Relaxed structures: Mn2Fe2Co

Biaxial strain was applied to Mn2Fe2Co in the (001) plane. Positive strain is tensile. Indices refer to the conventional cell of the ordered crystal (Cm). The atoms and the rest of the lattice relaxed, so that the only stress is the imposed one.

Mn2Fe2Co (Cm), +1.2% biaxial strain in the (001) plane, spin-polarized, relaxed in PBEsol (doubtful):
{"group": "Cm", "cell": {"a": 8.164, "b": 2.444, "c": 5.96, "beta": 119.9}, "sites": [["Co", "2a", 0.4006, 0, 0.6014], ["Fe", "2a", 0.0997, 0.5, 0.3977], ["Fe", "2a", 0.4987, 0.5, 0.9979], ["Mn", "2a", 0.1987, 0, 0.7998], ["Mn", "2a", 0.3023, 0.5, 0.2032]]}

Mn2Fe2Co (Cm), +2.4% biaxial strain in the (001) plane, spin-polarized, relaxed in PBEsol (doubtful):
{"group": "Cm", "cell": {"a": 8.261, "b": 2.473, "c": 5.969, "beta": 120.74}, "sites": [["Co", "2a", 0.4001, 0, 0.6004], ["Fe", "2a", 0.1003, 0.5, 0.3994], ["Fe", "2a", 0.4985, 0.5, 0.9976], ["Mn", "2a", 0.1987, 0, 0.7996], ["Mn", "2a", 0.3024, 0.5, 0.2031]]}

Mn2Fe2Co (Cm), +3.6% biaxial strain in the (001) plane, spin-polarized, relaxed in PBEsol (doubtful):
{"group": "Cm", "cell": {"a": 8.358, "b": 2.502, "c": 5.978, "beta": 121.63}, "sites": [["Co", "2a", 0.3996, 0, 0.5996], ["Fe", "2a", 0.1009, 0.5, 0.4006], ["Fe", "2a", 0.4982, 0.5, 0.9975], ["Mn", "2a", 0.1987, 0, 0.7991], ["Mn", "2a", 0.3026, 0.5, 0.2032]]}

Mn2Fe2Co (Cm), +3.6% biaxial strain in the (001) plane, other dimensions held, spin-polarized, relaxed in PBEsol (doubtful):
{"group": "Cm", "cell": {"a": 8.357, "b": 2.502, "c": 6.006, "beta": 119.97}, "sites": [["Co", "2a", 0.3994, 0, 0.5989], ["Fe", "2a", 0.1013, 0.5, 0.4012], ["Fe", "2a", 0.4979, 0.5, 0.9964], ["Mn", "2a", 0.198, 0, 0.7985], ["Mn", "2a", 0.3033, 0.5, 0.205]]}
